Relaxed structures: TiHfCN

In TiHfCN, every Ti atom was replaced by Si or V. Each began in the structure of TiHfCN, and the atoms and the lattice relaxed within its symmetry.

VHfCN (P4/mmm), spin-polarized, unstable to distortion according to a learned potential, relaxed in PBE (VASP):
{"group": "P4/mmm", "cell": {"a": 3.157, "c": 4.318}, "sites": [["C", "1b", 0, 0, 0.5], ["Hf", "1d", 0.5, 0.5, 0.5], ["N", "1c", 0.5, 0.5, 0], ["V", "1a", 0, 0, 0]]}

VHfCN (P4/mmm), held on the lattice of TiHfCN, spin-polarized, relaxed in PBE (VASP):
{"group": "P4/mmm", "cell": {"a": 3.182, "c": 4.409}, "sites": [["C", "1b", 0, 0, 0.5], ["Hf", "1d", 0.5, 0.5, 0.5], ["N", "1c", 0.5, 0.5, 0], ["V", "1a", 0, 0, 0]]}
